Relaxed structures: La2MnSb4

One point defect at a time was put into La2MnSb4: Sb vacancy (site 2 of 3); La interstitial. The perfect cell has 28 atoms. Its lattice was held, and the atoms relaxed.

La2MnSb4 (P-4m2), spin-polarized, relaxed in r2SCAN (VASP):
{"group": "P-4m2", "cell": {"a": 4.456, "c": 10.394}, "sites": [["La", "2g", 0, 0.5, 0.249], ["Mn", "1b", 0.5, 0.5, 0], ["Sb", "1c", 0.5, 0.5, 0.5], ["Sb", "1d", 0, 0, 0.5], ["Sb", "2g", 0, 0.5, 0.8573]]}

La2MnSb4 (P-4m2), spin-polarized, relaxed in PBEsol (VASP):
{"group": "P-4m2", "cell": {"a": 4.439, "c": 9.816}, "sites": [["La", "2g", 0, 0.5, 0.2415], ["Mn", "1b", 0.5, 0.5, 0], ["Sb", "1c", 0.5, 0.5, 0.5], ["Sb", "1d", 0, 0, 0.5], ["Sb", "2g", 0, 0.5, 0.8676]]}

A neutral Sb vacancy (site 2 of 3) in La2MnSb4 (P-4m2), 28-atom cell, spin-polarized, relaxed in r2SCAN (VASP):
{"group": "I-4m2", "cell": {"a": 8.913, "c": 20.788}, "sites": [["La", "8i", 0, 0.246, 0.1268], ["La", "8i", 0, 0.2504, 0.6259], ["Mn", "2a", 0, 0, 0], ["Mn", "2b", 0, 0, 0.5], ["Mn", "4f", 0, 0.5, 0.0011], ["Sb", "2d", 0, 0.5, 0.75], ["Sb", "4e", 0, 0, 0.2505], ["Sb", "8h", 0.2484, 0.2516, 0.25], ["Sb", "8i", 0, 0.2496, 0.9283], ["Sb", "8i", 0, 0.2515, 0.4267]]}

A neutral Sb vacancy (site 2 of 3) in La2MnSb4 (P-4m2), 28-atom cell, spin-polarized, relaxed in PBEsol (VASP):
{"group": "I-4m2", "cell": {"a": 8.877, "c": 19.631}, "sites": [["La", "8i", 0, 0.2475, 0.1229], ["La", "8i", 0, 0.2509, 0.6212], ["Mn", "2a", 0, 0, 0], ["Mn", "2b", 0, 0, 0.5], ["Mn", "4f", 0, 0.5, 0.001], ["Sb", "2d", 0, 0.5, 0.75], ["Sb", "4e", 0, 0, 0.2508], ["Sb", "8h", 0.2494, 0.2506, 0.25], ["Sb", "8i", 0, 0.2489, 0.9342], ["Sb", "8i", 0, 0.251, 0.4322]]}

A neutral La interstitial in La2MnSb4 (P-4m2), 28-atom cell, spin-polarized, relaxed in r2SCAN (VASP):
{"group": "F222", "cell": {"a": 12.605, "b": 12.605, "c": 20.788}, "sites": [["La", "4d", 0.25, 0.25, 0.75], ["La", "16k", 0.1198, 0.1199, 0.6177], ["La", "16k", 0.13, 0.1299, 0.1179], ["Mn", "8i", 0.25, 0.0082, 0.25], ["Mn", "8j", 0.0085, 0.25, 0.25], ["Sb", "4a", 0, 0, 0], ["Sb", "4b", 0, 0, 0.5], ["Sb", "8e", 0.2485, 0, 0], ["Sb", "8f", 0, 0.2485, 0], ["Sb", "8h", 0.25, 0.25, 0.5027], ["Sb", "16k", 0.1119, 0.112, 0.8292], ["Sb", "16k", 0.1247, 0.1246, 0.326]]}

A neutral La interstitial in La2MnSb4 (P-4m2), 28-atom cell, spin-polarized, relaxed in PBEsol (VASP):
{"group": "I-4m2", "cell": {"a": 8.877, "c": 19.631}, "sites": [["La", "2d", 0, 0.5, 0.75], ["La", "8i", 0, 0.2422, 0.6245], ["La", "8i", 0, 0.264, 0.1267], ["Mn", "8h", 0.2451, 0.2549, 0.75], ["Sb", "2a", 0, 0, 0], ["Sb", "2b", 0, 0, 0.5], ["Sb", "4f", 0, 0.5, 0.5022], ["Sb", "8g", 0.2486, 0.2486, 0], ["Sb", "8i", 0, 0.2156, 0.8286], ["Sb", "8i", 0, 0.2442, 0.3139]]}
